Orthorhombic RhCo from first principles

The starting structure is that of Co (Fm-3m), with 1/2 of the Co replaced by Rh in one ordered arrangement.

How was it computed?
PBEsol: plane-wave DFT, gave the structure
MACE-MPA-0: machine-learned potential, relaxed for itself
r2SCAN: meta-GGA DFT, at the PBEsol geometry

Computing times, on virtual CPUs of a shared Intel Xeon (Granite Rapids) server
Method | k-points | One run
PBEsol | 9×10×10 | 51 s on 12 CPUs
r2SCAN | 9×10×10 | 3.3 min on 8 CPUs
MACE-MPA-0 | n/a | under 1 s on 1 CPU
One run is the wall time to compute the 6-atom cell from scratch, at fixed geometry with those k-points, plus any analysis of its bands, orbitals and charges, which differs between methods.

The density of states is a broadened average over interpolated bands, and can be 20% or more from the value at the Fermi level itself. Bulk RhCo was computed with parallel spins. At its relaxed geometry under PBEsol, the lower of two antiparallel starts ends within 15 meV per magnetic atom, so the true order is left open.

Where are the atoms?
The crystal is orthorhombic (Amm2). Its primitive cell in extended XYZ format, in Å:
6
Lattice="3.6763 0 0 0 1.8408 5.3709 0 -1.8408 5.3709" pbc="T T T"
Co 0 0 10.705
Co 0 0 3.671
Co 1.838 0 5.335
Rh 0 0 7.13
Rh 1.838 0 1.743
Rh 1.838 0 9.012

What does the calculation predict?
Formation energy (eV/atom): PBEsol gives 0.079, MACE-MPA-0 gives 0.061
Spin moment per atom (μB): PBEsol gives 0.97, r2SCAN gives 1.41
Volume per atom (Å³): PBEsol gives 12.12, MACE-MPA-0 gives 12.85
Bulk modulus (GPa): MACE-MPA-0 gives 223
Density of states at E_F (states/eV per atom): PBEsol gives 1.41, r2SCAN gives 0.92

It has no band gap in PBEsol, and the states at the Fermi level are mainly Co d and Rh d.

What is known of its stability?
At 0 K, MACE-MPA-0 finds no imaginary vibration in a supercell of 48 atoms. In PBEsol it is unstable against its elements.